Relaxed structures: Nb2MoGa2

Films of Nb2MoGa2 with (100) faces were cut to different thicknesses. Each has the bulk's composition, and bare surfaces. Indices refer to the conventional cell of the ordered crystal (P4/mbm). The in-plane lattice was held at the bulk's, and all atoms relaxed.

The (100) surface of Nb2MoGa2 (P4/mbm), 6.7 Å film, relaxed in r2SCAN:
10
Lattice="6.7613 0 0 0 3.5329 0 0 0 18.7064" pbc="T T F"
Ga 0.809 1.766 6.499
Nb 5.233 0 6.751
Mo 3.465 1.766 7.701
Ga 6.031 1.766 8.55
Nb 1.364 0 8.665
Nb 4.745 0 10.041
Ga 2.65 1.766 10.156
Mo 0.085 1.766 11.006
Nb 1.853 0 11.955
Ga 4.19 1.766 12.207

The (100) surface of Nb2MoGa2 (P4/mbm), 6.7 Å film, relaxed in PBEsol:
10
Lattice="6.7231 0 0 0 3.5063 0 0 0 18.7064" pbc="T T F"
Ga 0.826 1.753 6.503
Nb 5.182 0 6.771
Mo 3.437 1.753 7.713
Ga 6.005 1.753 8.544
Nb 1.357 0 8.686
Nb 4.719 0 10.02
Ga 2.643 1.753 10.162
Mo 0.076 1.753 10.994
Nb 1.82 0 11.936
Ga 4.188 1.753 12.203

The (100) surface of Nb2MoGa2 (P4/mbm), 10.1 Å film, relaxed in r2SCAN:
15
Lattice="6.7613 0 0 0 3.5329 0 0 0 22.0693" pbc="T T F"
Ga 0.771 1.766 6.451
Nb 5.217 0 6.711
Mo 3.442 1.766 7.687
Ga 6.027 1.766 8.521
Nb 1.33 0 8.604
Nb 4.661 0 9.901
Ga 2.516 1.766 10.146
Mo 0 1.766 11.035
Ga 4.246 1.766 11.923
Nb 2.101 0 12.168
Nb 5.431 0 13.465
Ga 0.734 1.766 13.549
Mo 3.319 1.766 14.382
Nb 1.544 0 15.359
Ga 5.99 1.766 15.619

The (100) surface of Nb2MoGa2 (P4/mbm), 10.1 Å film, relaxed in PBEsol:
15
Lattice="6.7231 0 0 0 3.5063 0 0 0 22.0693" pbc="T T F"
Ga 0.775 1.753 6.47
Nb 5.157 0 6.744
Mo 3.41 1.753 7.708
Ga 5.99 1.753 8.536
Nb 1.311 0 8.634
Nb 4.621 0 9.9
Ga 2.496 1.753 10.157
Mo 0 1.753 11.035
Ga 4.228 1.753 11.912
Nb 2.102 0 12.169
Nb 5.412 0 13.435
Ga 0.733 1.753 13.533
Mo 3.313 1.753 14.361
Nb 1.566 0 15.326
Ga 5.948 1.753 15.6

The (100) surface of Nb2MoGa2 (P4/mbm), 13.5 Å film, relaxed in r2SCAN:
20
Lattice="6.7613 0 0 0 3.5329 0 0 0 25.4322" pbc="T T F"
Ga 0.788 1.766 6.436
Nb 5.222 0 6.693
Mo 3.447 1.766 7.665
Ga 6.034 1.766 8.501
Nb 1.336 0 8.598
Nb 4.672 0 9.883
Ga 2.524 1.766 10.121
Mo 0.004 1.766 11.03
Ga 4.235 1.766 11.897
Nb 2.164 0 12.149
Nb 5.545 0 13.283
Ga 0.854 1.766 13.535
Mo 3.385 1.766 14.403
Ga 5.905 1.766 15.311
Nb 1.291 0 15.549
Nb 4.716 0 16.834
Ga 2.654 1.766 16.932
Mo 0.066 1.766 17.767
Nb 1.841 0 18.74
Ga 4.169 1.766 18.997

The (100) surface of Nb2MoGa2 (P4/mbm), 13.5 Å film, relaxed in PBEsol:
20
Lattice="6.7231 0 0 0 3.5063 0 0 0 25.4322" pbc="T T F"
Ga 0.791 1.753 6.463
Nb 5.17 0 6.739
Mo 3.42 1.753 7.699
Ga 6.003 1.753 8.528
Nb 1.326 0 8.631
Nb 4.638 0 9.897
Ga 2.507 1.753 10.145
Mo 0.006 1.753 11.041
Ga 4.221 1.753 11.903
Nb 2.172 0 12.165
Nb 5.534 0 13.267
Ga 0.86 1.753 13.529
Mo 3.367 1.753 14.391
Ga 5.869 1.753 15.287
Nb 1.277 0 15.535
Nb 4.688 0 16.801
Ga 2.641 1.753 16.904
Mo 0.058 1.753 17.734
Nb 1.808 0 18.694
Ga 4.153 1.753 18.969
